Relaxed structures: MnFe3Ga4

In MnFe3Ga4, every Fe atom was replaced by Cr, Co, Mo or Ru. Each began in the structure of MnFe3Ga4, and the atoms and the lattice relaxed within its symmetry.

MnRu3Ga4 (P4/mmm), spin-polarized, relaxed in HSE06 (doubtful):
{"group": "P4/mmm", "cell": {"a": 3.089, "c": 11.77}, "sites": [["Ga", "2h", 0.5, 0.5, 0.1417], ["Ga", "2h", 0.5, 0.5, 0.3788], ["Mn", "1a", 0, 0, 0], ["Ru", "1b", 0, 0, 0.5], ["Ru", "2g", 0, 0, 0.2444]]}

MnRu3Ga4 (P4/mmm), held on the lattice of MnFe3Ga4, spin-polarized, relaxed in PBEsol:
{"group": "P4/mmm", "cell": {"a": 2.858, "c": 11.586}, "sites": [["Ga", "2h", 0.5, 0.5, 0.1211], ["Ga", "2h", 0.5, 0.5, 0.373], ["Mn", "1a", 0, 0, 0], ["Ru", "1b", 0, 0, 0.5], ["Ru", "2g", 0, 0, 0.2438]]}
